Pd2S3 (Pmmn)

The starting structure is a calculated one from the Open Quantum Materials Database.

HSE06+D3: hybrid DFT (VASP), gave the structure
r2SCAN+D3(BJ): meta-GGA DFT (our DFT code), relaxed for itself
r2SCAN: meta-GGA DFT (our DFT code), at the HSE06+D3 geometry
MS-B86bl: meta-GGA DFT (VASP), at the HSE06+D3 geometry

Computing times, on virtual CPUs of a shared AMD EPYC server
Method | k-points | One run
HSE06+D3 (VASP) | 3×3×3 | not given
r2SCAN+D3(BJ) (our DFT code) | 6×6×5 | 87 s on 1 CPU
r2SCAN (our DFT code) | 6×6×5 | 53 s on 1 CPU
MS-B86bl (VASP) | 6×6×5 | not given
HISS (our DFT code) | 3×3×3 | 88 s on 1 CPU
One run is the wall time to compute the 10-atom cell from scratch, at fixed geometry with those k-points, plus any analysis of its bands, orbitals and charges, which differs between methods. Semilocal runs correct the energies, forces and stresses of HSE06+D3 (VASP) for a coarse k-mesh, and a single run's time leaves them out.

The formation energy's elemental references include the S8 molecule. HSE06+D3 (VASP): In tests on layered crystals, this functional mostly had a layer's own lattice within 1%, but put the layers 2 to 3% too far apart. MS-B86bl is a meta-GGA “made simple”, meant for molecules on metals. MS-B86bl typically makes a semiconductor's gap 0.8 eV too narrow. The HSE06+D3 k-mesh is coarse, which can put its gap about 0.05 eV off.

The crystal is orthorhombic (Pmmn). Its primitive cell in extended XYZ format, in Å:
10
Lattice="5.7118 0 0 0 5.8 0 0 0 6.3981" pbc="T T T"
S 0 0 1.259
S 2.856 2.9 5.139
S 0 4.772 4.624
S 2.856 3.928 1.774
S 0 1.028 4.624
S 2.856 1.872 1.774
Pd 4.284 4.35 0
Pd 1.428 1.45 0
Pd 1.428 4.35 0
Pd 4.284 1.45 0

Property | Method and value
Band gap (eV) | HSE06+D3 gives 1.17, r2SCAN+D3(BJ) gives 0.25, r2SCAN gives 0.33, MS-B86bl gives 0.33
Formation energy (eV/atom) | r2SCAN+D3(BJ) gives −0.374
Volume per atom (Å³) | HSE06+D3 gives 21.20, r2SCAN+D3(BJ) gives 21.07

In HSE06+D3 the gap is indirect; the valence edge is mainly Pd d. The hybrid HISS in our DFT code disagrees on the band gap, giving 1.65 eV.

At 0 K, rVV10 in our DFT code finds almost no stiffness against one strain.